Relaxed structures: SrZrPt2Zn2

In SrZrPt2Zn2, every Pt atom was replaced by Cu, Ag or Au. Each began in the structure of SrZrPt2Zn2, and the atoms and the lattice relaxed within its symmetry.

SrZrPt2Zn2 (P-3m1), relaxed in PBEsol (our DFT code):
{"group": "P-3m1", "cell": {"a": 4.374, "c": 7.314}, "sites": [["Pt", "2d", "1/3", "2/3", 0.3161], ["Sr", "1a", 0, 0, 0], ["Zn", "2d", "1/3", "2/3", 0.7], ["Zr", "1b", 0, 0, 0.5]]}

SrZrPt2Zn2 (P-3m1), relaxed in LDA (GPAW):
{"group": "P-3m1", "cell": {"a": 4.324, "c": 7.24}, "sites": [["Pt", "2d", "1/3", "2/3", 0.3146], ["Sr", "1a", 0, 0, 0], ["Zn", "2d", "1/3", "2/3", 0.7], ["Zr", "1b", 0, 0, 0.5]]}

SrZrPt2Zn2 (P-3m1), relaxed in GAM (VASP):
{"group": "P-3m1", "cell": {"a": 4.559, "c": 7.198}, "sites": [["Pt", "2d", "1/3", "2/3", 0.3132], ["Sr", "1a", 0, 0, 0], ["Zn", "2d", "1/3", "2/3", 0.6965], ["Zr", "1b", 0, 0, 0.5]]}

SrZrPt2Zn2 (P-3m1), relaxed in r2SCAN+SOC (our DFT code):
{"group": "P-3m1", "cell": {"a": 4.384, "c": 7.443}, "sites": [["Pt", "2d", "1/3", "2/3", 0.3154], ["Sr", "1a", 0, 0, 0], ["Zn", "2d", "1/3", "2/3", 0.6991], ["Zr", "1b", 0, 0, 0.5]]}

SrZrPt2Zn2 (P-3m1), relaxed in HSE06 (our DFT code):
{"group": "P-3m1", "cell": {"a": 4.433, "c": 7.388}, "sites": [["Pt", "2d", "1/3", "2/3", 0.3222], ["Sr", "1a", 0, 0, 0], ["Zn", "2d", "1/3", "2/3", 0.7005], ["Zr", "1b", 0, 0, 0.5]]}

SrZrCu2Zn2 (P-3m1), relaxed in PBEsol (our DFT code):
{"group": "P-3m1", "cell": {"a": 4.32, "c": 7.158}, "sites": [["Cu", "2d", "1/3", "2/3", 0.3207], ["Sr", "1a", 0, 0, 0], ["Zn", "2d", "1/3", "2/3", 0.6876], ["Zr", "1b", 0, 0, 0.5]]}

SrZrCu2Zn2 (P-3m1), relaxed in LDA (GPAW):
{"group": "P-3m1", "cell": {"a": 4.263, "c": 7.065}, "sites": [["Cu", "2d", "1/3", "2/3", 0.3195], ["Sr", "1a", 0, 0, 0], ["Zn", "2d", "1/3", "2/3", 0.6878], ["Zr", "1b", 0, 0, 0.5]]}

SrZrCu2Zn2 (P-3m1), relaxed in GAM (VASP):
{"group": "P-3m1", "cell": {"a": 4.524, "c": 7.141}, "sites": [["Cu", "2d", "1/3", "2/3", 0.3133], ["Sr", "1a", 0, 0, 0], ["Zn", "2d", "1/3", "2/3", 0.688], ["Zr", "1b", 0, 0, 0.5]]}

SrZrCu2Zn2 (P-3m1), relaxed in r2SCAN+SOC (our DFT code):
{"group": "P-3m1", "cell": {"a": 4.352, "c": 7.25}, "sites": [["Cu", "2d", "1/3", "2/3", 0.3227], ["Sr", "1a", 0, 0, 0], ["Zn", "2d", "1/3", "2/3", 0.6862], ["Zr", "1b", 0, 0, 0.5]]}

SrZrCu2Zn2 (P-3m1), relaxed in HSE06 (our DFT code):
{"group": "P-3m1", "cell": {"a": 4.405, "c": 7.292}, "sites": [["Cu", "2d", "1/3", "2/3", 0.32], ["Sr", "1a", 0, 0, 0], ["Zn", "2d", "1/3", "2/3", 0.6842], ["Zr", "1b", 0, 0, 0.5]]}

SrZrAg2Zn2 (P-3m1), relaxed in PBEsol (our DFT code):
{"group": "P-3m1", "cell": {"a": 4.516, "c": 7.249}, "sites": [["Ag", "2d", "1/3", "2/3", 0.3048], ["Sr", "1a", 0, 0, 0], ["Zn", "2d", "1/3", "2/3", 0.6845], ["Zr", "1b", 0, 0, 0.5]]}

SrZrAg2Zn2 (P-3m1), relaxed in LDA (GPAW):
{"group": "P-3m1", "cell": {"a": 4.454, "c": 7.149}, "sites": [["Ag", "2d", "1/3", "2/3", 0.3045], ["Sr", "1a", 0, 0, 0], ["Zn", "2d", "1/3", "2/3", 0.6851], ["Zr", "1b", 0, 0, 0.5]]}

SrZrAg2Zn2 (P-3m1), relaxed in GAM (VASP):
{"group": "P-3m1", "cell": {"a": 4.737, "c": 7.269}, "sites": [["Ag", "2d", "1/3", "2/3", 0.2918], ["Sr", "1a", 0, 0, 0], ["Zn", "2d", "1/3", "2/3", 0.6805], ["Zr", "1b", 0, 0, 0.5]]}

SrZrAg2Zn2 (P-3m1), relaxed in r2SCAN+SOC (our DFT code):
{"group": "P-3m1", "cell": {"a": 4.552, "c": 7.354}, "sites": [["Ag", "2d", "1/3", "2/3", 0.3056], ["Sr", "1a", 0, 0, 0], ["Zn", "2d", "1/3", "2/3", 0.683], ["Zr", "1b", 0, 0, 0.5]]}

SrZrAg2Zn2 (P-3m1), relaxed in HSE06 (our DFT code):
{"group": "P-3m1", "cell": {"a": 4.592, "c": 7.396}, "sites": [["Ag", "2d", "1/3", "2/3", 0.3053], ["Sr", "1a", 0, 0, 0], ["Zn", "2d", "1/3", "2/3", 0.6827], ["Zr", "1b", 0, 0, 0.5]]}

SrZrAu2Zn2 (P-3m1), relaxed in PBEsol (our DFT code):
{"group": "P-3m1", "cell": {"a": 4.488, "c": 7.218}, "sites": [["Au", "2d", "1/3", "2/3", 0.3074], ["Sr", "1a", 0, 0, 0], ["Zn", "2d", "1/3", "2/3", 0.6923], ["Zr", "1b", 0, 0, 0.5]]}

SrZrAu2Zn2 (P-3m1), relaxed in LDA (GPAW):
{"group": "P-3m1", "cell": {"a": 4.442, "c": 7.125}, "sites": [["Au", "2d", "1/3", "2/3", 0.3058], ["Sr", "1a", 0, 0, 0], ["Zn", "2d", "1/3", "2/3", 0.6924], ["Zr", "1b", 0, 0, 0.5]]}

SrZrAu2Zn2 (P-3m1), relaxed in GAM (VASP):
{"group": "P-3m1", "cell": {"a": 4.682, "c": 7.227}, "sites": [["Au", "2d", "1/3", "2/3", 0.2968], ["Sr", "1a", 0, 0, 0], ["Zn", "2d", "1/3", "2/3", 0.6859], ["Zr", "1b", 0, 0, 0.5]]}

SrZrAu2Zn2 (P-3m1), relaxed in r2SCAN+SOC (our DFT code):
{"group": "P-3m1", "cell": {"a": 4.498, "c": 7.333}, "sites": [["Au", "2d", "1/3", "2/3", 0.308], ["Sr", "1a", 0, 0, 0], ["Zn", "2d", "1/3", "2/3", 0.6925], ["Zr", "1b", 0, 0, 0.5]]}

SrZrAu2Zn2 (P-3m1), relaxed in HSE06 (our DFT code):
{"group": "P-3m1", "cell": {"a": 4.539, "c": 7.362}, "sites": [["Au", "2d", "1/3", "2/3", 0.3102], ["Sr", "1a", 0, 0, 0], ["Zn", "2d", "1/3", "2/3", 0.6928], ["Zr", "1b", 0, 0, 0.5]]}

SrZrCu2Zn2 (P-3m1), held on the lattice of SrZrPt2Zn2, relaxed in r2SCAN (our DFT code):
{"group": "P-3m1", "cell": {"a": 4.388, "c": 7.454}, "sites": [["Cu", "2d", "1/3", "2/3", 0.3271], ["Sr", "1a", 0, 0, 0], ["Zn", "2d", "1/3", "2/3", 0.6825], ["Zr", "1b", 0, 0, 0.5]]}

SrZrCu2Zn2 (P-3m1), held on the lattice of SrZrPt2Zn2, relaxed in PBEsol (our DFT code):
{"group": "P-3m1", "cell": {"a": 4.374, "c": 7.314}, "sites": [["Cu", "2d", "1/3", "2/3", 0.3253], ["Sr", "1a", 0, 0, 0], ["Zn", "2d", "1/3", "2/3", 0.6834], ["Zr", "1b", 0, 0, 0.5]]}

SrZrCu2Zn2 (P-3m1), held on the lattice of SrZrPt2Zn2, relaxed in LDA (GPAW):
{"group": "P-3m1", "cell": {"a": 4.324, "c": 7.241}, "sites": [["Cu", "2d", "1/3", "2/3", 0.325], ["Sr", "1a", 0, 0, 0], ["Zn", "2d", "1/3", "2/3", 0.6828], ["Zr", "1b", 0, 0, 0.5]]}

SrZrCu2Zn2 (P-3m1), held on the lattice of SrZrPt2Zn2, relaxed in GAM (VASP):
{"group": "P-3m1", "cell": {"a": 4.559, "c": 7.198}, "sites": [["Cu", "2d", "1/3", "2/3", 0.3147], ["Sr", "1a", 0, 0, 0], ["Zn", "2d", "1/3", "2/3", 0.6862], ["Zr", "1b", 0, 0, 0.5]]}

SrZrCu2Zn2 (P-3m1), held on the lattice of SrZrPt2Zn2, relaxed in r2SCAN+SOC (our DFT code):
{"group": "P-3m1", "cell": {"a": 4.384, "c": 7.443}, "sites": [["Cu", "2d", "1/3", "2/3", 0.327], ["Sr", "1a", 0, 0, 0], ["Zn", "2d", "1/3", "2/3", 0.6827], ["Zr", "1b", 0, 0, 0.5]]}

SrZrCu2Zn2 (P-3m1), held on the lattice of SrZrPt2Zn2, relaxed in HSE06 (our DFT code):
{"group": "P-3m1", "cell": {"a": 4.433, "c": 7.389}, "sites": [["Cu", "2d", "1/3", "2/3", 0.3224], ["Sr", "1a", 0, 0, 0], ["Zn", "2d", "1/3", "2/3", 0.6821], ["Zr", "1b", 0, 0, 0.5]]}
